Relaxed structures: TiPt2

The outermost plane of Pt on both faces of a (010) film of TiPt2 was replaced by Ni, Pd or Ag. The film has 12 atoms in its cell. They relaxed, at the in-plane lattice that an earlier step gave it.

A (010) film of TiPt2, about 8 Å thick, relaxed in PBEsol:
12
Lattice="8.5196 0 0 0 2.796 0 0 0 18.6502" pbc="T T F"
Pt 1.406 1.398 6.517
Pt 7.113 1.398 6.517
Ti 4.26 1.398 6.696
Ti 0 0 8.292
Pt 2.892 0 8.396
Pt 5.628 0 8.396
Pt 1.368 1.398 10.254
Pt 7.152 1.398 10.254
Ti 4.26 1.398 10.358
Ti 0 0 11.955
Pt 2.854 0 12.133
Pt 5.666 0 12.133

A (010) film of TiPt2, about 8 Å thick, with Ni for the outermost Pt, spin-polarized, relaxed in PBEsol:
12
Lattice="8.5196 0 0 0 2.796 0 0 0 18.6161" pbc="T T F"
Ti 4.26 1.398 6.707
Ni 1.181 1.398 6.81
Ni 7.339 1.398 6.81
Pt 2.774 0 8.226
Pt 5.745 0 8.226
Ti 0 0 8.433
Ti 4.26 1.398 10.184
Pt 1.486 1.398 10.39
Pt 7.034 1.398 10.39
Ni 3.079 0 11.806
Ni 5.441 0 11.806
Ti 0 0 11.909

A (010) film of TiPt2, about 8 Å thick, with Pd for the outermost Pt, spin-polarized, relaxed in PBEsol:
12
Lattice="8.5196 0 0 0 2.796 0 0 0 18.6161" pbc="T T F"
Pd 1.366 1.398 6.504
Pd 7.154 1.398 6.504
Ti 4.26 1.398 6.687
Ti 0 0 8.34
Pt 2.865 0 8.348
Pt 5.655 0 8.348
Pt 1.395 1.398 10.268
Ti 4.26 1.398 10.276
Pt 7.124 1.398 10.268
Ti 0 0 11.929
Pd 2.894 0 12.112
Pd 5.626 0 12.112

A (010) film of TiPt2, about 8 Å thick, with Ag for the outermost Pt, spin-polarized, relaxed in PBEsol:
12
Lattice="8.5196 0 0 0 2.796 0 0 0 18.6161" pbc="T T F"
Ag 1.369 1.398 6.309
Ag 7.15 1.398 6.309
Ti 4.26 1.398 6.649
Pt 2.812 0 8.286
Pt 5.707 0 8.286
Ti 0 0 8.495
Ti 4.26 1.398 10.121
Pt 1.447 1.398 10.33
Pt 7.072 1.398 10.33
Ti 0 0 11.967
Ag 2.89 0 12.308
Ag 5.629 0 12.308
